Computed properties of Cu7Tl (Fm-3m)

Cu7Tl was derived from Cu7In (Fm-3m) by replacing In by Tl.

Our DFT code relaxed the cell in r2SCAN, with our DFT code's soft PAW datasets, plane waves to 500 eV, Gaussian smearing of 0.1 eV. A copy was also relaxed with the hybrid HSE06 (our DFT code), PBEsol (our DFT code) and the machine-learned potential PET-OMAD-S.

Computing times, on virtual CPUs of a shared AMD EPYC server
Method | k-points | One run
r2SCAN (our DFT code) | 10×10×10 | 49 s on 1 CPU
PBEsol (our DFT code) | 10×10×10 | 31 s on 1 CPU
r2SCAN-L (VASP) | 10×10×10 | not given
r2SCAN+SOC (our DFT code) | 10×10×10 | 62 s on 2 CPUs
HSE06 (our DFT code) | 8×8×8 | 37 s on 8 CPUs
PET-OMAD-S | n/a | under 1 s on 1 CPU
One run is the wall time to compute the 8-atom cell from scratch, at fixed geometry with those k-points, plus any analysis of its bands, orbitals and charges, which differs between methods.

r2SCAN: This metal's shear constants change too much with the k-mesh or smearing to give. HSE06 tends to make a metal's bands too wide and its moments too large, so a GGA is often nearer to measurement. The density of states is a broadened average over interpolated bands, and can be 20% or more from the value at the Fermi level itself.

Property | r2SCAN | HSE06 | PBEsol | PET-OMAD-S
Formation energy (eV/atom) | 0.171 | 0.107 | 0.157 | 0.153
Volume per atom (Å³) | 12.99 | 13.53 | 12.80 | 12.83
Bulk modulus (GPa) | 137 | 111 | 143 | 143
Density of states at E_F (states/eV per atom) | 0.23 | 0.17 | 0.25 | n/a
Highest phonon at Γ (cm⁻¹) | n/a | n/a | 248 | 244

It has no band gap in r2SCAN, and the states at the Fermi level are mainly Cu s and Cu d. It has none in HSE06 either. The tight-binding model GFN1-xTB disagrees on the volume per atom, giving 15.68 Å³.

At 0 K, PBEsol finds no imaginary vibration at the zone centre. In r2SCAN it is unstable against its elements.

{"space_group": "Fm-3m (No. 225)", "abc_angstrom": [7.463, 7.463, 7.463], "angles": [90, 90, 90], "sites": [["Cu", "4a", 0, 0, 0], ["Cu", "24d", 0, 0.25, 0.25], ["Tl", "4b", 0, 0, 0.5]]}